Ti3NiAg2Al15 (Cm)

Ti3NiAg2Al15 was modelled from TiNiAl5 (R3m; itself made from Al by substitution) by replacing 66.7% of the Ni by Ag in an ordered pattern.

Method
The geometry is from r2SCAN (our DFT code, 500 eV cutoff) under symmetry constraints. Values from the hybrid HSE06 (our DFT code) and PBEsol (our DFT code) follow a separate relaxation.

Computing times, on virtual CPUs of a shared AMD EPYC server
Method | k-points | One run
r2SCAN (our DFT code) | 8×8×2 | 3.3 min on 1 CPU
PBEsol (our DFT code) | 8×8×2 | 2.2 min on 1 CPU
v2-sregTM (VASP) | 8×8×2 | not given
r2SCAN+rVV10 (our DFT code) | 8×8×2 | 77 s on 2 CPUs
HSE06 (our DFT code) | 8×8×2 | 2.4 min on 8 CPUs
HSEsol (our DFT code) | 8×8×2 | 2.6 min on 8 CPUs
One run is the wall time to compute the 21-atom cell from scratch, at fixed geometry with those k-points, plus any analysis of its bands, orbitals and charges, which differs between methods.

The properties listed below are for a state with no moment on Ni. HSE06 tends to make a metal's bands too wide and its moments too large, so a GGA is often nearer to measurement. The density of states is a broadened average over interpolated bands, and can be 20% or more from the value at the Fermi level itself.

Structure
data_Ti3NiAg2Al15
_symmetry_space_group_name_H-M 'Cm'
_symmetry_Int_Tables_number 8
_cell_length_a 5.019
_cell_length_b 8.696
_cell_length_c 15.439
_cell_angle_alpha 90
_cell_angle_beta 96.27
_cell_angle_gamma 90
loop_
_atom_site_label
_atom_site_fract_x
_atom_site_fract_y
_atom_site_fract_z
Al1 0.0007 0 0.9957
Al2 0.4971 0.1678 0.9957
Al3 0.2965 0 0.847
Al4 0.2759 0.3402 0.847
Al5 0.3662 0.1602 0.5788
Al6 0.8466 0 0.5788
Al7 0.143 0 0.435
Al8 0.1455 0.3325 0.435
Al9 0.4294 0.3334 0.2887
Al10 0.4299 0 0.289
Ti1 0.2144 0.1666 0.1432
Ti2 0.7143 0 0.1435
Ni1 0.57 0 0.7094
Ag1 0.071 0.1667 0.7124

Stability
At 0 K, the machine-learned potential MACE-MPA-0 finds no imaginary vibration at the zone centre. Its r2SCAN energy of mixing from TiNiAl5 and TiAgAl5 in the R3m structure is +13 meV/atom.

Properties
Property | r2SCAN | HSE06 | PBEsol
Formation energy (eV/atom) | −0.116 | −0.131 | −0.129
Volume per atom (Å³) | 15.95 | 16.14 | 15.91
Density of states within 0.4 eV of E_F (states/eV per atom) | 0.45 | 0.35 | 0.50

It has no band gap in r2SCAN, and the states at the Fermi level are mainly Al p and Ti d. It has none in HSE06 or HSEsol either.